Relaxed structures: W3ReSe8

Hydrostatic pressure was applied to W3ReSe8. The atoms and the lattice relaxed at each pressure.

W3ReSe8 (P-6m2), at 1.5 GPa, relaxed in PBE+D3(BJ):
{"group": "P-6m2", "cell": {"a": 3.253, "c": 25.094}, "sites": [["Re", "1b", 0, 0, 0.5], ["Se", "2g", 0, 0, 0.1835], ["Se", "2g", 0, 0, 0.3183], ["Se", "2h", "1/3", "2/3", 0.0674], ["Se", "2h", "1/3", "2/3", 0.4329], ["W", "1a", 0, 0, 0], ["W", "2h", "1/3", "2/3", 0.2509]]}

W3ReSe8 (P-6m2), at 3 GPa, relaxed in PBE+D3(BJ):
{"group": "P-6m2", "cell": {"a": 3.235, "c": 24.812}, "sites": [["Re", "1b", 0, 0, 0.5], ["Se", "2g", 0, 0, 0.1825], ["Se", "2g", 0, 0, 0.3191], ["Se", "2h", "1/3", "2/3", 0.0682], ["Se", "2h", "1/3", "2/3", 0.4319], ["W", "1a", 0, 0, 0], ["W", "2h", "1/3", "2/3", 0.2508]]}

W3ReSe8 (P-6m2), at 4.5 GPa, relaxed in PBE+D3(BJ):
{"group": "P-6m2", "cell": {"a": 3.219, "c": 24.604}, "sites": [["Re", "1b", 0, 0, 0.5], ["Se", "2g", 0, 0, 0.1817], ["Se", "2g", 0, 0, 0.3197], ["Se", "2h", "1/3", "2/3", 0.0689], ["Se", "2h", "1/3", "2/3", 0.4311], ["W", "1a", 0, 0, 0], ["W", "2h", "1/3", "2/3", 0.2506]]}

W3ReSe8 (P-6m2), at 6 GPa, relaxed in PBE+D3(BJ):
{"group": "P-6m2", "cell": {"a": 3.205, "c": 24.422}, "sites": [["Re", "1b", 0, 0, 0.5], ["Se", "2g", 0, 0, 0.181], ["Se", "2g", 0, 0, 0.3202], ["Se", "2h", "1/3", "2/3", 0.0695], ["Se", "2h", "1/3", "2/3", 0.4304], ["W", "1a", 0, 0, 0], ["W", "2h", "1/3", "2/3", 0.2506]]}
